Crystal record: Ta6GaAl (Pm-3)

This crystal was built from Mo6GaAl (Pm-3; itself made from V3Ga by substitution) by replacing Mo by Ta.

Structure relaxed by PBEsol in the program VASP. Relaxed separately: the machine-learned potential PET-OMat-S.

Computing times, on virtual CPUs of a shared server
Method | k-points | One run
PBEsol (VASP) | 8×8×8 | 2.3 min on 1 CPU
PET-OMat-S | n/a | under 1 s on 1 CPU
One run is the wall time to compute the 8-atom cell from scratch, at fixed geometry with those k-points, plus any analysis of its bands, orbitals and charges, which differs between methods.

The density of states is a broadened average over interpolated bands, and can be 20% or more from the value at the Fermi level itself.

The crystal is cubic (Pm-3). Its primitive cell in POSCAR format:
Ta6GaAl
1.0
-5.1409 0 0
0 0 5.1409
0 5.1409 0
Al Ga Ta
1 1 6
Direct
0.5 0.5 0.5
0 0 0
0.5 0 0.2508
0.5 0 0.7492
0.7492 0.5 0
0.2508 0.5 0
0 0.2508 0.5
0 0.7492 0.5

Formation energy (eV/atom): PBEsol gives −0.109, PET-OMat-S gives −0.119
Volume per atom (Å³): PBEsol gives 16.98, PET-OMat-S gives 17.58
Bulk modulus (GPa): PET-OMat-S gives 180
Density of states at E_F (states/eV per atom): PBEsol gives 1.29

It has no band gap in PBEsol, and the states at the Fermi level are mainly Ta d.

At 0 K, PET-OMat-S finds no imaginary vibration in a supercell of 64 atoms.